Relaxed structures: MgMnBi2S4Br2

Films of MgMnBi2S4Br2 were cut with (010), (100) or (110) faces. Each has the bulk's composition, and bare surfaces. Indices refer to the conventional cell of the ordered crystal (C2/m). The in-plane lattice was held at the bulk's, and all atoms relaxed.

MgMnBi2S4Br2 (C2/m), spin-polarized, not the ground state, relaxed in PBEsol:
{"group": "C2/m", "cell": {"a": 12.478, "b": 3.892, "c": 9.378, "beta": 91.26}, "sites": [["Bi", "4i", 0.2174, 0.5, 0.3014], ["Br", "4i", 0.1372, 0.5, 0.9373], ["Mg", "2a", 0, 0, 0], ["Mn", "2c", 0, 0, 0.5], ["S", "4i", 0.0705, 0, 0.2586], ["S", "4i", 0.1357, 0.5, 0.5557]]}

The (010) surface of MgMnBi2S4Br2 (C2/m), 7.8 Å film, spin-polarized, not the ground state, relaxed in HSE06:
40
Lattice="9.6013 -0.0439 0 -0.3367 12.7888 0 0 0 18.8392" pbc="T T F"
S 6.993 5.576 6.219
S 2.271 7.169 6.219
S 5.262 1.868 6.274
S 4.003 10.877 6.274
Br 8.923 1.775 6.452
Br 0.341 10.97 6.452
Bi 2.938 2.784 6.847
Bi 6.327 9.961 6.847
Mg -0.168 6.394 6.91
Mn 4.632 6.372 6.893
Bi 6.712 3.579 7.799
Bi 2.552 9.166 7.799
Mn 4.801 -0.022 7.859
Mg 0 0 8.155
S 4.198 4.473 8.359
S 5.067 8.272 8.359
S 2.555 0.942 8.529
S 6.71 11.803 8.529
Br 0.475 4.657 8.575
Br 8.79 8.088 8.575
Br 8.958 1.694 10.264
S 6.878 5.409 10.31
S 2.387 7.336 10.31
Br 0.307 11.051 10.264
S 5.235 1.877 10.48
S 4.03 10.868 10.48
Mg -0.168 6.394 10.684
Bi 2.72 2.772 11.04
Mn 4.632 6.372 10.98
Bi 6.544 9.973 11.04
Mg 0 0 11.929
Mn 4.801 -0.022 11.947
Bi 6.495 3.567 11.992
Bi 2.769 9.178 11.992
Br 0.51 4.576 12.388
Br 8.755 8.169 12.388
S 2.44 0.774 12.62
S 4.171 4.482 12.565
S 5.093 8.263 12.565
S 6.825 11.97 12.62

The (010) surface of MgMnBi2S4Br2 (C2/m), 7.8 Å film, spin-polarized, not the ground state, relaxed in PBEsol:
40
Lattice="9.3786 -0.0012 0 -0.2736 12.4773 0 0 0 18.8392" pbc="T T F"
S 6.811 5.521 6.254
S 2.294 6.955 6.254
S 5.157 1.792 6.364
Br 8.762 1.819 6.422
Br 0.343 10.657 6.422
S 3.948 10.684 6.364
Bi 2.839 2.778 6.908
Mg -0.137 6.239 6.888
Bi 6.266 9.698 6.908
Mn 4.553 6.238 6.987
Bi 6.615 3.508 7.876
Bi 2.49 8.968 7.876
Mn 4.689 -0.001 7.956
Mg 0 0 8.151
S 4.103 4.441 8.479
S 5.002 8.035 8.479
S 2.465 0.886 8.569
Br 0.497 4.503 8.589
Br 8.608 7.973 8.589
S 6.64 11.591 8.569
Br 8.745 1.734 10.251
S 6.777 5.352 10.27
S 2.328 7.124 10.27
Br 0.36 10.742 10.251
S 5.138 1.797 10.361
S 3.967 10.68 10.361
Mg -0.137 6.239 10.688
Mn 4.553 6.238 10.883
Bi 2.627 2.729 10.963
Bi 6.478 9.747 10.963
Mn 4.689 -0.001 11.852
Bi 6.403 3.459 11.932
Bi 2.702 9.017 11.932
Mg 0 0 11.951
Br 0.48 4.419 12.417
Br 8.625 8.057 12.417
S 4.085 4.445 12.475
S 5.02 8.031 12.475
S 2.431 0.717 12.586
S 6.674 11.759 12.586

The (010) surface of MgMnBi2S4Br2 (C2/m), 7.8 Å film, spin-polarized, not the ground state, relaxed in r2SCAN:
40
Lattice="9.5725 -0.0219 0 -0.3067 12.7288 0 0 0 18.8392" pbc="T T F"
S 6.977 5.586 6.223
S 2.289 7.121 6.223
S 5.263 1.843 6.298
S 4.003 10.864 6.298
Br 8.914 1.799 6.434
Br 0.352 10.908 6.434
Bi 2.931 2.788 6.844
Bi 6.335 9.919 6.844
Mg -0.153 6.364 6.9
Mn 4.633 6.353 6.906
Bi 6.719 3.574 7.816
Bi 2.547 9.133 7.816
Mn 4.786 -0.011 7.897
Mg 0 0 8.152
S 4.187 4.487 8.379
S 5.079 8.22 8.379
S 2.533 0.927 8.524
S 6.733 11.78 8.524
Br 0.494 4.627 8.578
Br 8.772 8.079 8.578
Br 8.925 1.715 10.261
S 6.886 5.416 10.315
S 2.38 7.291 10.315
Br 0.341 10.992 10.261
S 5.232 1.855 10.46
S 4.034 10.852 10.46
Mg -0.153 6.364 10.687
Mn 4.633 6.353 10.942
Bi 2.701 2.769 11.023
Bi 6.565 9.938 11.023
Mg 0 0 11.939
Mn 4.786 -0.011 11.933
Bi 6.488 3.554 11.995
Bi 2.778 9.153 11.995
Br 0.506 4.544 12.405
Br 8.76 8.163 12.405
S 4.157 4.499 12.541
S 5.109 8.208 12.541
S 2.442 0.757 12.616
S 6.824 11.95 12.616

The (100) surface of MgMnBi2S4Br2 (C2/m), 12.5 Å film, spin-polarized, not the ground state, relaxed in HSE06:
20
Lattice="3.9262 0 0 0 9.6012 0 0 0 24.6606" pbc="T T F"
Bi 0 6.683 6.779
Br 0 0.439 7.364
S 0 4.281 7.363
S 1.963 7.092 8.42
Mn 1.963 4.488 9.004
Mg 1.963 0.017 9.125
S 1.963 2.309 10.146
Br 0 8.834 10.808
S 0 5.123 10.911
Bi 0 2.77 11.945
Bi 1.963 6.414 12.715
S 1.963 4.061 13.75
Br 1.963 0.35 13.852
S 0 6.875 14.515
Mg 0 9.167 15.536
Mn 0 4.696 15.657
S 0 2.092 16.24
S 1.963 4.902 17.297
Br 1.963 8.745 17.296
Bi 1.963 2.501 17.882

The (100) surface of MgMnBi2S4Br2 (C2/m), 12.5 Å film, spin-polarized, not the ground state, relaxed in PBEsol:
20
Lattice="3.8921 0 0 0 9.3786 0 0 0 24.6606" pbc="T T F"
Bi 0 6.467 6.878
Br 0 0.38 7.392
S 0 4.067 7.547
S 1.946 6.85 8.563
Mn 1.946 4.33 9.105
Mg 1.946 9.362 9.151
S 1.946 2.232 10.193
S 0 4.999 10.907
Br 0 8.604 10.885
Bi 0 2.648 12.054
Bi 1.946 6.323 12.607
Br 1.946 0.366 13.776
S 1.946 3.971 13.753
S 0 6.738 14.467
Mg 0 8.987 15.51
Mn 0 4.641 15.556
S 0 2.12 16.098
S 1.946 4.903 17.114
Br 1.946 8.591 17.269
Bi 1.946 2.504 17.783

The (100) surface of MgMnBi2S4Br2 (C2/m), 12.5 Å film, spin-polarized, not the ground state, relaxed in r2SCAN:
20
Lattice="3.9297 0 0 0 9.5725 0 0 0 24.6606" pbc="T T F"
Bi 0 6.629 6.787
Br 0 0.435 7.366
S 0 4.227 7.408
S 1.965 7.049 8.447
Mn 1.965 4.459 9.031
Mg 1.965 0.005 9.12
S 1.965 2.292 10.143
Br 0 8.801 10.826
S 0 5.108 10.902
Bi 0 2.742 11.97
Bi 1.965 6.414 12.69
Br 1.965 0.355 13.835
S 1.965 4.048 13.758
S 0 6.864 14.517
Mg 0 9.151 15.541
Mn 0 4.697 15.629
S 0 2.107 16.214
S 1.965 4.929 17.253
Br 1.965 8.721 17.295
Bi 1.965 2.527 17.873

The (110) surface of MgMnBi2S4Br2 (C2/m), 11.1 Å film, spin-polarized, not the ground state, relaxed in HSE06:
30
Lattice="9.6013 -0.0419 0 -0.1684 6.6888 0 0 0 23.1394" pbc="T T F"
S 4.116 5.734 6.458
Br 0.399 5.752 6.471
Bi 6.384 4.797 7.033
S 2.442 2.102 7.204
Mg 0.277 1.06 7.976
Mn 4.543 1.059 7.994
S 7.117 0.347 8.129
Bi 2.685 4.32 8.353
S 5.189 3.483 8.955
Br 8.956 3.234 9.074
Br 0.65 0.113 10.332
S 4.334 0.143 10.331
Bi 6.598 6.03 10.68
S 2.435 3.208 11.152
Mg -0.01 2.375 11.57
Mn 4.79 2.354 11.57
S 7.146 1.501 11.987
Bi 2.814 5.367 12.459
S 5.247 4.566 12.808
Br 8.931 4.595 12.807
Br 0.624 1.474 14.065
S 4.391 1.226 14.185
Bi 6.896 0.388 14.787
S 2.463 4.362 15.01
Mn 5.038 3.649 15.145
Mg 9.304 3.649 15.163
S 7.138 2.607 15.936
Bi 3.028 6.6 16.106
Br 9.013 5.645 16.668
S 5.296 5.663 16.682

The (110) surface of MgMnBi2S4Br2 (C2/m), 11.1 Å film, spin-polarized, not the ground state, relaxed in PBEsol:
30
Lattice="9.3786 -0.0011 0 -0.1368 6.5351 0 0 0 23.1394" pbc="T T F"
Br 0.418 5.537 6.481
S 4.066 5.676 6.564
Bi 6.33 4.668 7.112
S 2.414 2.039 7.261
Mg 0.231 1.022 7.972
Mn 4.445 1.074 8.079
S 6.982 0.426 8.158
Bi 2.599 4.283 8.44
Br 8.759 3.278 9.117
S 5.106 3.375 9.07
Br 0.641 0.061 10.326
S 4.205 0.161 10.325
Bi 6.514 5.831 10.684
S 2.406 3.127 11.163
Mg 0 2.321 11.57
Mn 4.689 2.32 11.57
S 6.972 1.513 11.977
Bi 2.727 5.345 12.456
S 5.173 4.479 12.815
Br 8.737 4.579 12.813
Br 0.619 1.362 14.022
S 4.272 1.265 14.069
Bi 6.779 0.358 14.7
S 2.396 4.214 14.981
Mn 4.933 3.567 15.06
Mg 9.147 3.619 15.167
S 6.964 2.601 15.878
Bi 2.911 6.507 16.028
S 5.175 5.5 16.575
Br 8.823 5.639 16.659

The (110) surface of MgMnBi2S4Br2 (C2/m), 11.1 Å film, spin-polarized, not the ground state, relaxed in r2SCAN:
30
Lattice="9.5725 -0.0209 0 -0.1533 6.6608 0 0 0 23.1394" pbc="T T F"
Br 0.415 5.697 6.458
S 4.118 5.736 6.475
Bi 6.389 4.764 7.034
S 2.429 2.078 7.222
Mg 0.242 1.042 7.964
Mn 4.525 1.068 8.009
S 7.108 0.369 8.115
Bi 2.663 4.315 8.366
S 5.188 3.449 8.977
Br 8.927 3.266 9.088
Br 0.654 0.1 10.32
S 4.311 0.158 10.325
Bi 6.605 5.993 10.681
S 2.435 3.192 11.163
Mg -0.005 2.365 11.57
Mn 4.781 2.355 11.57
S 7.127 1.518 11.976
Bi 2.804 5.378 12.459
S 5.251 4.552 12.815
Br 8.908 4.609 12.819
Br 0.636 1.444 14.051
S 4.374 1.261 14.163
Bi 6.899 0.395 14.773
S 2.454 4.341 15.024
Mn 5.037 3.642 15.131
Mg 9.32 3.668 15.176
S 7.133 2.632 15.918
Bi 3.02 6.607 16.105
S 5.29 5.635 16.665
Br 8.994 5.673 16.681
